Computed properties of Ta5WN6 (P-31m)

Ta5WN6 was modelled from MoN (P63/mmc) by replacing 83.3% of the Mo by Ta in an ordered pattern, then replacing Mo by W.

How was it computed?
Structure relaxed by PBE in the program VASP. Relaxed separately: the machine-learned potential SevenNet-l3i5.

Computing times, on virtual CPUs of a shared server
Method | k-points | One run
PBE (VASP) | 8×8×6 | 3.8 min on 2 CPUs
SevenNet-l3i5 | n/a | under 1 s on 1 CPU
One run is the wall time to compute the 12-atom cell from scratch, at fixed geometry with those k-points, plus any analysis of its bands, orbitals and charges, which differs between methods.

The density of states is a broadened average over interpolated bands, and can be 20% or more from the value at the Fermi level itself.

Where are the atoms?
{"space_group": "P-31m (No. 162)", "abc_angstrom": [5.036, 5.036, 5.896], "angles": [90, 90, 120], "sites": [["N", "6k", 0, 0.3325, 0.2511], ["Ta", "2c", 0.3333, 0.6667, 0], ["Ta", "1a", 0, 0, 0], ["Ta", "2d", 0.3333, 0.6667, 0.5], ["W", "1b", 0, 0, 0.5]]}

What does the calculation predict?
Property | PBE | SevenNet-l3i5
Formation energy (eV/atom) | −0.821 | −0.821
Volume per atom (Å³) | 10.79 | 10.81
Bulk modulus (GPa) | n/a | 340
Density of states within 0.4 eV of E_F (states/eV per atom) | 0.29 | n/a

It has no band gap in PBE, and the states at the Fermi level are mainly Ta d.

What is known of its stability?
At 0 K, SevenNet-l3i5 finds a vibration that is very soft or unstable.